Relaxed structures: Cs2AgAsCl6

A uniaxial stress strained Cs2AgAsCl6 along [001]. Positive strain is tensile. Indices refer to the conventional cell of the ordered crystal (Fm-3m). The atoms and the rest of the lattice relaxed, so that the only stress is the imposed one.

Cs2AgAsCl6 (Fm-3m), -1.2% uniaxial strain along [001], relaxed in PBE (VASP):
{"group": "I4/mmm", "cell": {"a": 7.503, "c": 10.436}, "sites": [["Ag", "2b", 0, 0, 0.5], ["As", "2a", 0, 0, 0], ["Cl", "4e", 0, 0, 0.2424], ["Cl", "8h", 0.2387, 0.2387, 0], ["Cs", "4d", 0, 0.5, 0.25]]}

Cs2AgAsCl6 (Fm-3m), +1.2% uniaxial strain along [001], relaxed in PBE (VASP):
{"group": "I4/mmm", "cell": {"a": 7.439, "c": 10.689}, "sites": [["Ag", "2b", 0, 0, 0.5], ["As", "2a", 0, 0, 0], ["Cl", "4e", 0, 0, 0.2372], ["Cl", "8h", 0.2409, 0.2409, 0], ["Cs", "4d", 0, 0.5, 0.25]]}

Cs2AgAsCl6 (Fm-3m), +2.4% uniaxial strain along [001], relaxed in PBE (VASP):
{"group": "I4/mmm", "cell": {"a": 7.412, "c": 10.816}, "sites": [["Ag", "2b", 0, 0, 0.5], ["As", "2a", 0, 0, 0], ["Cl", "4e", 0, 0, 0.2345], ["Cl", "8h", 0.2418, 0.2418, 0], ["Cs", "4d", 0, 0.5, 0.25]]}

Cs2AgAsCl6 (Fm-3m), +2.4% uniaxial strain along [001], other dimensions held, relaxed in PBE (VASP):
{"group": "I4/mmm", "cell": {"a": 7.469, "c": 10.816}, "sites": [["Ag", "2b", 0, 0, 0.5], ["As", "2a", 0, 0, 0], ["Cl", "4e", 0, 0, 0.2349], ["Cl", "8h", 0.2408, 0.2408, 0], ["Cs", "4d", 0, 0.5, 0.25]]}
